Tetragonal Ni2Si3 from first principles

This crystal was modelled from Co2Si3 (P-4c2) by replacing Co by Ni.

We optimised the atoms and lattice with plane-wave r2SCAN in VASP, keeping the symmetry. For comparison we relaxed it with PBEsol (VASP) and the machine-learned potential MACE-MPA-0.

Computing times, on virtual CPUs of a shared Intel Xeon server
Method | k-points | One run
r2SCAN (VASP) | 6×6×4 | not given
r2SCAN (GPAW) | 6×6×4 | 11 min on 8 CPUs
PBEsol (VASP) | 6×6×4 | not given
MACE-MPA-0 | n/a | under 1 s on 1 CPU
One run is the wall time to compute the 20-atom cell from scratch, at fixed geometry with those k-points, plus any analysis of its bands, orbitals and charges, which differs between methods.

A machine-learned potential finds that this structure, once disturbed, distorts and gains at least 77 meV per atom. The properties listed below are for a state with no moment on Ni. The density of states is a broadened average over interpolated bands, and can be 20% or more from the value at the Fermi level itself.

The crystal is tetragonal (P-4c2). Its primitive cell in extended XYZ format, in Å:
20
Lattice="5.4862 0 0 0 5.4862 0 0 0 8.3378" pbc="T T T"
Si 1.791 1.791 2.084
Si 1.791 3.696 6.253
Si 3.696 3.696 2.084
Si 3.696 1.791 6.253
Si 0.841 1.712 7.499
Si 1.712 4.646 0.839
Si 4.646 3.775 7.499
Si 3.775 0.841 0.839
Si 4.646 1.712 3.33
Si 3.775 4.646 5.008
Si 0.841 3.775 3.33
Si 1.712 0.841 5.008
Ni 0 0 2.084
Ni 0 0 6.253
Ni 2.743 2.743 0
Ni 2.743 2.743 4.169
Ni 0 2.743 1.074
Ni 2.743 0 7.264
Ni 0 2.743 5.243
Ni 2.743 0 3.095

Formation energy (eV/atom): r2SCAN gives −0.108, PBEsol gives −0.275, MACE-MPA-0 gives −0.199
Volume per atom (Å³): r2SCAN gives 12.55, PBEsol gives 12.47, MACE-MPA-0 gives 12.59
Density of states within 0.4 eV of E_F (states/eV per atom): r2SCAN gives 0.36, PBEsol gives 0.39

It has no band gap in r2SCAN, and the states at the Fermi level are mainly Ni d. The tight-binding model GFN1-xTB has no result, as it relaxes the crystal to another structure.

At 0 K, MACE-MPA-0 finds it unstable, with imaginary vibration at the zone centre (down to 93i cm⁻¹).